Relaxed structures: CdI2

Sheets with different numbers of (0001) layers were taken from layered CdI2, stacked as in the bulk. Each sheet stands free in vacuum, and its atoms and in-plane lattice relaxed.

A sheet of CdI2 (P63mc), 1 layer, relaxed in PBE+D3(BJ) (VASP):
3
Lattice="4.2424 0 0 -2.1212 3.6741 0 0 0 16.4604" pbc="T T F"
I 0 0 6.489
Cd 0 2.449 8.231
I 2.121 1.225 9.973

A sheet of CdI2 (P63mc), 2 layers, relaxed in PBE+D3(BJ) (VASP):
6
Lattice="4.2411 0 0 -2.1205 3.6729 0 0 0 23.2797" pbc="T T F"
I 0 0 6.468
Cd 0 2.449 8.21
I 2.121 1.224 9.947
I 0 0 13.333
Cd 2.121 1.224 15.071
I 0 2.449 16.812

A sheet of CdI2 (P63mc), 3 layers, relaxed in PBE+D3(BJ) (VASP):
9
Lattice="4.2403 0 0 -2.1202 3.6722 0 0 0 30.0991" pbc="T T F"
I 0 0 6.447
Cd 0 2.448 8.189
I 2.12 1.224 9.927
I 0 0 13.313
Cd 2.12 1.224 15.05
I 0 2.448 16.786
I 0 0 20.173
Cd 0 2.448 21.911
I 2.12 1.224 23.653
